Relaxed structures: Ti3ZrBi2P2

Hydrostatic pressure was applied to Ti3ZrBi2P2. The atoms and the lattice relaxed at each pressure.

Ti3ZrBi2P2 (P-6m2), relaxed in r2SCAN:
{"group": "P-6m2", "cell": {"a": 3.726, "c": 26.078}, "sites": [["Bi", "1c", "1/3", "2/3", 0], ["Bi", "1d", "1/3", "2/3", 0.5], ["Bi", "2g", 0, 0, 0.2565], ["P", "2i", "2/3", "1/3", 0.1357], ["P", "2i", "2/3", "1/3", 0.3782], ["Ti", "2g", 0, 0, 0.4246], ["Ti", "2h", "1/3", "2/3", 0.181], ["Ti", "2h", "1/3", "2/3", 0.3318], ["Zr", "2g", 0, 0, 0.0813]]}

Ti3ZrBi2P2 (P-6m2), relaxed in PBEsol:
{"group": "P-6m2", "cell": {"a": 3.676, "c": 26.0}, "sites": [["Bi", "1c", "1/3", "2/3", 0], ["Bi", "1d", "1/3", "2/3", 0.5], ["Bi", "2g", 0, 0, 0.2567], ["P", "2i", "2/3", "1/3", 0.1362], ["P", "2i", "2/3", "1/3", 0.3783], ["Ti", "2g", 0, 0, 0.4245], ["Ti", "2h", "1/3", "2/3", 0.1811], ["Ti", "2h", "1/3", "2/3", 0.3322], ["Zr", "2g", 0, 0, 0.0817]]}

Ti3ZrBi2P2 (P-6m2), relaxed in HSE06:
{"group": "P-6m2", "cell": {"a": 3.7, "c": 25.904}, "sites": [["Bi", "1c", "1/3", "2/3", 0], ["Bi", "1d", "1/3", "2/3", 0.5], ["Bi", "2g", 0, 0, 0.2567], ["P", "2i", "2/3", "1/3", 0.1362], ["P", "2i", "2/3", "1/3", 0.3783], ["Ti", "2g", 0, 0, 0.4244], ["Ti", "2h", "1/3", "2/3", 0.1811], ["Ti", "2h", "1/3", "2/3", 0.3322], ["Zr", "2g", 0, 0, 0.0817]]}

Ti3ZrBi2P2 (P-6m2), at 2.5 GPa, relaxed in r2SCAN:
{"group": "P-6m2", "cell": {"a": 3.698, "c": 25.915}, "sites": [["Bi", "1c", "1/3", "2/3", 0], ["Bi", "1d", "1/3", "2/3", 0.5], ["Bi", "2g", 0, 0, 0.2566], ["P", "2i", "2/3", "1/3", 0.136], ["P", "2i", "2/3", "1/3", 0.3783], ["Ti", "2g", 0, 0, 0.4249], ["Ti", "2h", "1/3", "2/3", 0.1814], ["Ti", "2h", "1/3", "2/3", 0.3317], ["Zr", "2g", 0, 0, 0.0812]]}

Ti3ZrBi2P2 (P-6m2), at 2.5 GPa, relaxed in PBEsol:
{"group": "P-6m2", "cell": {"a": 3.65, "c": 25.833}, "sites": [["Bi", "1c", "1/3", "2/3", 0], ["Bi", "1d", "1/3", "2/3", 0.5], ["Bi", "2g", 0, 0, 0.2568], ["P", "2i", "2/3", "1/3", 0.1364], ["P", "2i", "2/3", "1/3", 0.3784], ["Ti", "2g", 0, 0, 0.4248], ["Ti", "2h", "1/3", "2/3", 0.1816], ["Ti", "2h", "1/3", "2/3", 0.332], ["Zr", "2g", 0, 0, 0.0816]]}

Ti3ZrBi2P2 (P-6m2), at 2.5 GPa, relaxed in HSE06:
{"group": "P-6m2", "cell": {"a": 3.673, "c": 25.755}, "sites": [["Bi", "1c", "1/3", "2/3", 0], ["Bi", "1d", "1/3", "2/3", 0.5], ["Bi", "2g", 0, 0, 0.2568], ["P", "2i", "2/3", "1/3", 0.1364], ["P", "2i", "2/3", "1/3", 0.3784], ["Ti", "2g", 0, 0, 0.4247], ["Ti", "2h", "1/3", "2/3", 0.1816], ["Ti", "2h", "1/3", "2/3", 0.332], ["Zr", "2g", 0, 0, 0.0816]]}

Ti3ZrBi2P2 (P-6m2), at 5 GPa, relaxed in r2SCAN:
{"group": "P-6m2", "cell": {"a": 3.672, "c": 25.767}, "sites": [["Bi", "1c", "1/3", "2/3", 0], ["Bi", "1d", "1/3", "2/3", 0.5], ["Bi", "2g", 0, 0, 0.2568], ["P", "2i", "2/3", "1/3", 0.1362], ["P", "2i", "2/3", "1/3", 0.3784], ["Ti", "2g", 0, 0, 0.4251], ["Ti", "2h", "1/3", "2/3", 0.1818], ["Ti", "2h", "1/3", "2/3", 0.3316], ["Zr", "2g", 0, 0, 0.0812]]}

Ti3ZrBi2P2 (P-6m2), at 5 GPa, relaxed in PBEsol:
{"group": "P-6m2", "cell": {"a": 3.625, "c": 25.691}, "sites": [["Bi", "1c", "1/3", "2/3", 0], ["Bi", "1d", "1/3", "2/3", 0.5], ["Bi", "2g", 0, 0, 0.257], ["P", "2i", "2/3", "1/3", 0.1366], ["P", "2i", "2/3", "1/3", 0.3785], ["Ti", "2g", 0, 0, 0.425], ["Ti", "2h", "1/3", "2/3", 0.1819], ["Ti", "2h", "1/3", "2/3", 0.332], ["Zr", "2g", 0, 0, 0.0816]]}

Ti3ZrBi2P2 (P-6m2), at 5 GPa, relaxed in HSE06:
{"group": "P-6m2", "cell": {"a": 3.648, "c": 25.619}, "sites": [["Bi", "1c", "1/3", "2/3", 0], ["Bi", "1d", "1/3", "2/3", 0.5], ["Bi", "2g", 0, 0, 0.257], ["P", "2i", "2/3", "1/3", 0.1366], ["P", "2i", "2/3", "1/3", 0.3785], ["Ti", "2g", 0, 0, 0.425], ["Ti", "2h", "1/3", "2/3", 0.1819], ["Ti", "2h", "1/3", "2/3", 0.332], ["Zr", "2g", 0, 0, 0.0815]]}

Ti3ZrBi2P2 (P-6m2), at 10 GPa, relaxed in r2SCAN:
{"group": "P-6m2", "cell": {"a": 3.626, "c": 25.509}, "sites": [["Bi", "1c", "1/3", "2/3", 0], ["Bi", "1d", "1/3", "2/3", 0.5], ["Bi", "2g", 0, 0, 0.2571], ["P", "2i", "2/3", "1/3", 0.1366], ["P", "2i", "2/3", "1/3", 0.3785], ["Ti", "2g", 0, 0, 0.4255], ["Ti", "2h", "1/3", "2/3", 0.1824], ["Ti", "2h", "1/3", "2/3", 0.3315], ["Zr", "2g", 0, 0, 0.0812]]}

Ti3ZrBi2P2 (P-6m2), at 10 GPa, relaxed in PBEsol:
{"group": "P-6m2", "cell": {"a": 3.581, "c": 25.433}, "sites": [["Bi", "1c", "1/3", "2/3", 0], ["Bi", "1d", "1/3", "2/3", 0.5], ["Bi", "2g", 0, 0, 0.2572], ["P", "2i", "2/3", "1/3", 0.137], ["P", "2i", "2/3", "1/3", 0.3786], ["Ti", "2g", 0, 0, 0.4254], ["Ti", "2h", "1/3", "2/3", 0.1825], ["Ti", "2h", "1/3", "2/3", 0.3318], ["Zr", "2g", 0, 0, 0.0816]]}

Ti3ZrBi2P2 (P-6m2), at 10 GPa, relaxed in HSE06:
{"group": "P-6m2", "cell": {"a": 3.604, "c": 25.38}, "sites": [["Bi", "1c", "1/3", "2/3", 0], ["Bi", "1d", "1/3", "2/3", 0.5], ["Bi", "2g", 0, 0, 0.2572], ["P", "2i", "2/3", "1/3", 0.137], ["P", "2i", "2/3", "1/3", 0.3786], ["Ti", "2g", 0, 0, 0.4253], ["Ti", "2h", "1/3", "2/3", 0.1825], ["Ti", "2h", "1/3", "2/3", 0.3318], ["Zr", "2g", 0, 0, 0.0815]]}
